Relaxed structures: In2O2ClBr

Sheets with different numbers of (001) layers were taken from layered In2O2ClBr, stacked as in the bulk. Indices refer to the conventional cell of the ordered crystal (Pmm2). Each sheet stands free in vacuum, and its atoms and in-plane lattice relaxed.

In2O2ClBr (Pmm2), relaxed in PBE+D3(BJ) (Quantum ESPRESSO):
{"group": "Pmm2", "cell": {"a": 3.607, "b": 4.091, "c": 8.388}, "sites": [["Br", "1c", 0.5, 0, 0.8517], ["Cl", "1b", 0, 0.5, 0.1618], ["In", "1a", 0, 0, 0.6172], ["In", "1d", 0.5, 0.5, 0.3769], ["O", "1b", 0, 0.5, 0.5381], ["O", "1c", 0.5, 0, 0.4543]]}

A sheet of In2O2ClBr (Pmm2), 1 layer, relaxed in PBE+D3(BJ) (Quantum ESPRESSO):
6
Lattice="4.0883 0 0 0 3.6013 0 0 0 18.7931" pbc="T T F"
Br 0 1.801 6.488
In 0 0 8.47
O 2.044 0 9.133
O 0 1.801 9.833
In 2.044 1.801 10.494
Cl 2.044 0 12.301

A sheet of In2O2ClBr (Pmm2), 2 layers, relaxed in PBE+D3(BJ) (Quantum ESPRESSO):
12
Lattice="4.0868 0 0 0 3.6021 0 0 0 27.1969" pbc="T T F"
Br 0 1.801 6.483
In 0 0 8.464
O 2.043 0 9.126
O 0 1.801 9.828
In 2.043 1.801 10.486
Cl 2.043 0 12.286
Br 0 1.801 14.906
In 0 0 16.881
O 2.043 0 17.543
O 0 1.801 18.243
In 2.043 1.801 18.903
Cl 2.043 0 20.71
